Relaxed structures: VW2MoS8

In VW2MoS8 at 1 GPa, every Mo atom was replaced by Re or Pt. Each began in the structure of VW2MoS8, and the atoms and the lattice relaxed at 1 GPa within its symmetry.

VW2PtS8 (P3m1), at 1 GPa, spin-polarized, relaxed in PBE+D3(BJ) (GPAW):
{"group": "P3m1", "cell": {"a": 3.176, "c": 23.298}, "sites": [["Pt", "1a", 0, 0, 0.3618], ["S", "1a", 0, 0, 0.0672], ["S", "1a", 0, 0, 0.1925], ["S", "1a", 0, 0, 0.5576], ["S", "1a", 0, 0, 0.692], ["S", "1b", "1/3", "2/3", 0.2988], ["S", "1b", "1/3", "2/3", 0.4348], ["S", "1b", "1/3", "2/3", 0.8132], ["S", "1b", "1/3", "2/3", 0.9475], ["V", "1b", "1/3", "2/3", 0.1294], ["W", "1a", 0, 0, 0.8804], ["W", "1b", "1/3", "2/3", 0.6248]]}
